Relaxed structures: TiTaNbN3

One point defect at a time was put into TiTaNbN3: Ta-on-Ti antisite; Ta vacancy. The perfect cell has 24 atoms. Its lattice was held, and the atoms relaxed.

A neutral Ta-on-Ti antisite in TiTaNbN3 (Pmm2), 24-atom cell, relaxed in PBEsol (Quantum ESPRESSO):
24
Lattice="-5.8167 0 0 2.9083 0 5.0422 0 8.4077 0" pbc="T T T"
N -4.359 0.006 0.843
N -1.458 0.006 0.843
N -4.361 2.782 0.844
N -1.456 2.782 0.844
N -4.36 5.619 0.846
N -1.457 5.619 0.846
Ti -2.908 1.377 1.669
Ti 0 1.399 1.666
Nb -2.908 4.198 1.678
Nb 0 4.181 1.674
Ti -2.908 7.035 1.678
Ta 0 7.034 1.671
N -2.908 0.009 3.353
N 0 0.009 3.357
N -2.908 2.779 3.354
N 0 2.778 3.357
N -2.908 5.619 3.354
N 0 5.622 3.357
Ta -1.457 1.399 4.219
Ta 1.457 1.399 4.219
Nb -1.457 4.199 4.207
Nb 1.457 4.199 4.207
Ta -1.46 7.014 4.21
Ta 1.46 7.014 4.21

A neutral Ta vacancy in TiTaNbN3 (Pmm2), 24-atom cell, relaxed in PBEsol (Quantum ESPRESSO):
23
Lattice="-5.8167 0 0 2.9083 0 5.0422 0 8.4077 0" pbc="T T T"
N -1.454 2.784 0.82
N -4.363 5.655 0.828
N -4.363 8.361 0.817
N -4.363 2.781 0.851
N -1.454 5.596 0.949
N -1.454 0.061 0.965
Ti -2.925 1.366 1.661
Ti 0.017 1.366 1.661
Nb -2.902 4.207 1.687
Nb -0.006 4.207 1.687
Ti -2.822 7.032 1.696
Ti -0.086 7.032 1.696
N -2.814 0.044 3.297
N -0.094 0.044 3.297
N -2.821 5.603 3.314
N -0.087 5.603 3.314
N -2.929 2.771 3.378
N 0.02 2.771 3.378
Ta -1.454 7.007 4.112
Ta 1.454 1.27 4.228
Ta -1.454 1.393 4.23
Nb -1.454 4.204 4.203
Nb 1.454 4.315 4.216
